Relaxed structures: BaSrTi2O6

Biaxial strain was applied to BaSrTi2O6 in the (001) plane. Positive strain is tensile. The atoms and the rest of the lattice relaxed, so that the only stress is the imposed one.

BaSrTi2O6 (I4mm), -2.4% biaxial strain in the (001) plane, relaxed in r2SCAN (VASP):
{"group": "I4mm", "cell": {"a": 5.454, "c": 8.268}, "sites": [["Ba", "2a", 0, 0, 0.707], ["O", "4b", 0, 0.5, 0.2255], ["O", "8c", 0.2485, 0.2485, 0.9716], ["Sr", "2a", 0, 0, 0.1987], ["Ti", "4b", 0, 0.5, 0.4483]]}

BaSrTi2O6 (I4mm), -2.4% biaxial strain in the (001) plane, relaxed in PBEsol (VASP):
{"group": "I4mm", "cell": {"a": 5.424, "c": 8.21}, "sites": [["Ba", "2a", 0, 0, 0.7069], ["O", "4b", 0, 0.5, 0.2246], ["O", "8c", 0.2485, 0.2485, 0.9724], ["Sr", "2a", 0, 0, 0.1977], ["Ti", "4b", 0, 0.5, 0.4484]]}

BaSrTi2O6 (I4mm), -2.4% biaxial strain in the (001) plane, relaxed in PBE (SIESTA):
{"group": "I4mm", "cell": {"a": 5.484, "c": 8.542}, "sites": [["Ba", "2a", 0, 0, 0.7036], ["O", "4b", 0, 0.5, 0.2308], ["O", "8c", 0.248, 0.248, 0.9744], ["Sr", "2a", 0, 0, 0.1899], ["Ti", "4b", 0, 0.5, 0.4438]]}

BaSrTi2O6 (I4mm), -1.2% biaxial strain in the (001) plane, relaxed in r2SCAN (VASP):
{"group": "I4mm", "cell": {"a": 5.521, "c": 8.102}, "sites": [["Ba", "2a", 0, 0, 0.7094], ["O", "4b", 0, 0.5, 0.2225], ["O", "8c", 0.2489, 0.2489, 0.9695], ["Sr", "2a", 0, 0, 0.2036], ["Ti", "4b", 0, 0.5, 0.452]]}

BaSrTi2O6 (I4mm), -1.2% biaxial strain in the (001) plane, relaxed in PBEsol (VASP):
{"group": "I4mm", "cell": {"a": 5.49, "c": 8.046}, "sites": [["Ba", "2a", 0, 0, 0.7093], ["O", "4b", 0, 0.5, 0.2217], ["O", "8c", 0.2488, 0.2488, 0.9701], ["Sr", "2a", 0, 0, 0.2028], ["Ti", "4b", 0, 0.5, 0.4521]]}

BaSrTi2O6 (I4mm), -1.2% biaxial strain in the (001) plane, relaxed in PBE (SIESTA):
{"group": "I4mm", "cell": {"a": 5.551, "c": 8.309}, "sites": [["Ba", "2a", 0, 0, 0.7068], ["O", "4b", 0, 0.5, 0.2267], ["O", "8c", 0.2484, 0.2484, 0.9718], ["Sr", "2a", 0, 0, 0.1973], ["Ti", "4b", 0, 0.5, 0.4475]]}

BaSrTi2O6 (I4mm), +1.2% biaxial strain in the (001) plane, relaxed in r2SCAN (VASP):
{"group": "I4mm", "cell": {"a": 5.655, "c": 7.884}, "sites": [["Ba", "2a", 0, 0, 0.2122], ["O", "4b", 0, 0.5, 0.2177], ["O", "8c", 0.2495, 0.2495, 0.4664], ["Sr", "2a", 0, 0, 0.7099], ["Ti", "4b", 0, 0.5, 0.4585]]}

BaSrTi2O6 (I4mm), +1.2% biaxial strain in the (001) plane, relaxed in PBEsol (VASP):
{"group": "I4mm", "cell": {"a": 5.624, "c": 7.841}, "sites": [["Ba", "2a", 0, 0, 0.2119], ["O", "4b", 0, 0.5, 0.2175], ["O", "8c", 0.2494, 0.2494, 0.4668], ["Sr", "2a", 0, 0, 0.7092], ["Ti", "4b", 0, 0.5, 0.4583]]}

BaSrTi2O6 (I4mm), +1.2% biaxial strain in the (001) plane, relaxed in PBE (SIESTA):
{"group": "I4mm", "cell": {"a": 5.686, "c": 8.029}, "sites": [["Ba", "2a", 0, 0, 0.21], ["O", "4b", 0, 0.5, 0.2218], ["O", "8c", 0.2489, 0.2489, 0.4688], ["Sr", "2a", 0, 0, 0.705], ["Ti", "4b", 0, 0.5, 0.4531]]}

BaSrTi2O6 (I4mm), +2.4% biaxial strain in the (001) plane, relaxed in r2SCAN (VASP):
{"group": "I4mm", "cell": {"a": 5.722, "c": 7.808}, "sites": [["Ba", "2a", 0, 0, 0.2133], ["O", "4b", 0, 0.5, 0.2156], ["O", "8c", 0.2498, 0.2498, 0.465], ["Sr", "2a", 0, 0, 0.7124], ["Ti", "4b", 0, 0.5, 0.4616]]}

BaSrTi2O6 (I4mm), +2.4% biaxial strain in the (001) plane, relaxed in PBEsol (VASP):
{"group": "I4mm", "cell": {"a": 5.69, "c": 7.771}, "sites": [["Ba", "2a", 0, 0, 0.2129], ["O", "4b", 0, 0.5, 0.2159], ["O", "8c", 0.2497, 0.2497, 0.4655], ["Sr", "2a", 0, 0, 0.7114], ["Ti", "4b", 0, 0.5, 0.4609]]}

BaSrTi2O6 (I4mm), +2.4% biaxial strain in the (001) plane, relaxed in PBE (SIESTA):
{"group": "I4mm", "cell": {"a": 5.754, "c": 7.929}, "sites": [["Ba", "2a", 0, 0, 0.211], ["O", "4b", 0, 0.5, 0.22], ["O", "8c", 0.2491, 0.2491, 0.4678], ["Sr", "2a", 0, 0, 0.7072], ["Ti", "4b", 0, 0.5, 0.4554]]}

BaSrTi2O6 (I4mm), +2.4% biaxial strain in the (001) plane, other dimensions held, relaxed in r2SCAN (VASP):
{"group": "I4mm", "cell": {"a": 5.722, "c": 7.974}, "sites": [["Ba", "2a", 0, 0, 0.2103], ["O", "4b", 0, 0.5, 0.2214], ["O", "8c", 0.249, 0.249, 0.4681], ["Sr", "2a", 0, 0, 0.7055], ["Ti", "4b", 0, 0.5, 0.4545]]}

BaSrTi2O6 (I4mm), +2.4% biaxial strain in the (001) plane, other dimensions held, relaxed in PBEsol (VASP):
{"group": "I4mm", "cell": {"a": 5.69, "c": 7.932}, "sites": [["Ba", "2a", 0, 0, 0.2101], ["O", "4b", 0, 0.5, 0.2207], ["O", "8c", 0.2489, 0.2489, 0.4686], ["Sr", "2a", 0, 0, 0.7046], ["Ti", "4b", 0, 0.5, 0.4548]]}

BaSrTi2O6 (I4mm), +2.4% biaxial strain in the (001) plane, other dimensions held, relaxed in PBE (SIESTA):
{"group": "I4mm", "cell": {"a": 5.754, "c": 8.142}, "sites": [["Ba", "2a", 0, 0, 0.7081], ["O", "4b", 0, 0.5, 0.2253], ["O", "8c", 0.2484, 0.2484, 0.9702], ["Sr", "2a", 0, 0, 0.1997], ["Ti", "4b", 0, 0.5, 0.4503]]}
